Computed properties of Cs4Pb2SnGeI12 (Pm)

This crystal was modelled from Cs2PbSnI6 (Pmc21; itself made from CsPbBr3 by substitution) by replacing 50% of the Sn by Ge in an ordered pattern.

How was it computed?
The geometry is from LDA (VASP, 500 eV cutoff) under symmetry constraints. Single-point runs followed with the hybrid PBE0@PBE (GPAW).

Computing times, on virtual CPUs of a shared server
Method | k-points | One run
LDA (VASP) | 5×1×2 | not given
MS2 (GPAW) | 5×1×2 | 24 min on 8 CPUs
PBE0@PBE (GPAW) | 3×1×1 | 79 s on 6 CPUs
One run is the wall time to compute the 20-atom cell from scratch, at fixed geometry with those k-points, plus any analysis of its bands, orbitals and charges, which differs between methods.

The PBE0@PBE k-mesh misses a band edge, which was reached by a step of 0.25 eV along the LDA bands. Spin-orbit coupling is left out of the properties listed below, though the crystal holds I and Pb. The formation energy's elemental references include the I2 molecule.

Where are the atoms?
The crystal is monoclinic (Pm). Its primitive cell in fractional coordinates:
a, b, c = 4.576, 17.168, 10.185 Å; α, β, γ = 90°, 90°, 90°
Ge 0.5 0.8111 0.8367
Sn 0.5 0.1872 0.342
I 0.5 0.3653 0.4606
I 0 0.4669 0.7991
I 0.5 0.7544 0.3461
I 0.5 0.2474 0.8465
I 0 0.2486 0.1618
I 0 0.8628 0.0155
I 0.5 0.9556 0.7087
I 0 0.535 0.3001
I 0.5 0.6405 0.9571
I 0 0.1307 0.5376
I 0 0.7549 0.6718
I 0.5 0.0344 0.2009
Cs 0.5 0.4228 0.0818
Cs 0.5 0.5822 0.5824
Cs 0 0.9213 0.4193
Cs 0 0.0767 0.9174
Pb 0 0.6919 0.1561
Pb 0 0.3102 0.6587

What does the calculation predict?
Property | LDA | PBE0@PBE
Band gap (eV) | 1.83 | 3.25
Formation energy (eV/atom) | −1.272 | n/a
Volume per atom (Å³) | 40.01 | n/a
Harmonic-mean electron mass (m_e) | 0.495 | n/a

In LDA the gap is indirect; the valence edge is mainly I p. Local-orbital PBE in the program CP2K disagrees on the volume per atom, giving 47.72 Å³. The machine-learned potential SevenNet-0 disagrees on the volume per atom, giving 47.48 Å³.

What is known of its stability?
At 0 K, the machine-learned potential SevenNet-0 finds it unstable, with imaginary vibration at the zone centre (down to 57i cm⁻¹).